Relaxed structures: Zr3SiO8

One point defect at a time was put into Zr3SiO8: O vacancy (next to 3 Zr); Zr vacancy (site 1 of 2). The perfect cell has 24 atoms. Its lattice was held, and the atoms relaxed.

A neutral O vacancy (next to 3 Zr) in Zr3SiO8 (Cmmm), 24-atom cell, relaxed in r2SCAN (VASP):
{"group": "Imm2", "cell": {"a": 6.628, "b": 12.523, "c": 6.644}, "sites": [["O", "2a", 0, 0, 0.3199], ["O", "2a", 0, 0, 0.702], ["O", "2b", 0, 0.5, 0.6733], ["O", "4d", 0, 0.2353, 0.2761], ["O", "4d", 0, 0.2635, 0.7251], ["O", "8e", 0.1797, 0.3619, 0.026], ["O", "8e", 0.1847, 0.1423, 0.9854], ["Si", "4d", 0, 0.2496, 0.9982], ["Zr", "2a", 0, 0, 0.015], ["Zr", "2b", 0, 0.5, 0.972], ["Zr", "4d", 0, 0.1335, 0.5255], ["Zr", "4d", 0, 0.3709, 0.4576]]}

A neutral O vacancy (next to 3 Zr) in Zr3SiO8 (Cmmm), 24-atom cell, relaxed in PBEsol (GPAW):
{"group": "Imm2", "cell": {"a": 6.615, "b": 12.452, "c": 6.628}, "sites": [["O", "2a", 0, 0, 0.6737], ["O", "2b", 0, 0.5, 0.319], ["O", "2b", 0, 0.5, 0.7018], ["O", "4d", 0, 0.2349, 0.7219], ["O", "4d", 0, 0.2653, 0.278], ["O", "8e", 0.1806, 0.1367, 0.0279], ["O", "8e", 0.1855, 0.3583, 0.9842], ["Si", "4d", 0, 0.2501, 0.9987], ["Zr", "2a", 0, 0, 0.9699], ["Zr", "2b", 0, 0.5, 0.0136], ["Zr", "4d", 0, 0.1298, 0.4597], ["Zr", "4d", 0, 0.3673, 0.525]]}

A neutral Zr vacancy (site 1 of 2) in Zr3SiO8 (Cmmm), 24-atom cell, spin-polarized, relaxed in r2SCAN (VASP):
23
Lattice="-6.6276 0 0 0 -6.6441 0 3.3138 3.322 6.2615" pbc="T T T"
Zr -3.314 -3.322 0.059
Zr 0 -3.322 1.592
O -4.544 -3.322 1.807
O -2.083 -3.322 1.807
O -5.583 0 1.828
O -1.045 0 1.828
O 0 -4.827 3.107
Si -3.314 -3.322 3.097
O 0 -1.817 3.107
O -3.314 -1.614 3.207
O -3.314 1.614 3.207
Si 0 0 3.269
Zr -3.314 0 4.389
O -2.085 -3.322 4.469
O 2.085 -3.322 4.469
O -1.222 0 4.498
O 1.222 0 4.498
Zr 0 -3.322 4.796
Zr -3.314 -3.322 6.166
O 0 -1.985 6.206
O -3.314 -1.275 6.208
O -3.314 1.274 6.208
O 0 1.985 6.206

A neutral Zr vacancy (site 1 of 2) in Zr3SiO8 (Cmmm), 24-atom cell, spin-polarized, relaxed in PBEsol (GPAW):
23
Lattice="-6.6147 0 0 0 -6.6285 0 3.3074 3.3142 6.2258" pbc="T T T"
Zr -3.307 -3.314 0.059
Zr 0 -3.314 1.569
O -4.544 -3.314 1.781
O -2.071 -3.314 1.781
O -5.561 0 1.798
O -1.054 0 1.798
O 0 -4.798 3.094
Si -3.307 -3.314 3.088
O 0 -1.831 3.094
O -3.307 -1.593 3.19
Si 0 0 3.233
O -3.307 1.593 3.19
Zr -3.307 0 4.366
O -2.072 -3.314 4.461
O 2.072 -3.314 4.461
O -1.224 0 4.489
O 1.224 0 4.489
Zr 0 -3.314 4.767
Zr -3.307 -3.314 6.144
O 0 -1.981 6.174
O -3.307 -1.272 6.169
O -3.307 1.272 6.169
O 0 1.981 6.174
